Crystal record: Al5GaN2As4 (Cm)

Al5GaN2As4 was built from In5GaN2As4 (Cm; itself made from InAs by substitution) by replacing In by Al.

How was it computed?
r2SCAN: meta-GGA DFT (VASP), gave the structure
PBEsol: plane-wave DFT (VASP), relaxed for itself
PET-OMAD-S: machine-learned potential, relaxed for itself

Computing times, on virtual CPUs of a shared Intel Xeon server
Method | k-points | One run
r2SCAN (VASP) | 8×5×8 | 4.9 min on 4 CPUs
PBEsol (VASP) | 8×5×8 | 4.3 min on 2 CPUs
PET-OMAD-S | n/a | under 1 s on 1 CPU
One run is the wall time to compute the 12-atom cell from scratch, at fixed geometry with those k-points, plus any analysis of its bands, orbitals and charges, which differs between methods.

The density of states is a broadened average over interpolated bands, and can be 20% or more from the value at the Fermi level itself.

Where are the atoms?
The crystal is monoclinic (Cm). Its primitive cell in extended XYZ format, in Å:
12
Lattice="0 0 -3.7186 -0.0032 -6.4494 0 -9.1355 3.2022 1.8593" pbc="T T T"
N -6.025 -4.299 0
N -3.126 -5.304 -1.859
Ga -5.206 1.26 -1.859
As -0.014 -0.047 0
As -0.039 -3.156 -1.859
As -6.007 -1.058 -1.859
As -3.11 -2.177 0
Al -7.978 2.127 0
Al -2.543 0.256 0
Al -8.351 -1.092 -1.859
Al -5.451 -2.48 0
Al -2.414 -3.501 -1.859

What is known of its stability?
At 0 K, PET-OMAD-S finds no imaginary vibration in a supercell of 48 atoms.

What does the calculation predict?
Formation energy (eV/atom): r2SCAN gives −0.517, PBEsol gives −0.377, PET-OMAD-S gives −0.385
Volume per atom (Å³): r2SCAN gives 18.26, PBEsol gives 18.22, PET-OMAD-S gives 18.23
Bulk modulus (GPa): PET-OMAD-S gives 83
Density of states within 0.4 eV of E_F (states/eV per atom): r2SCAN gives 0.09, PBEsol gives 0.14

It has no band gap in r2SCAN, and the states at the Fermi level are mainly As p.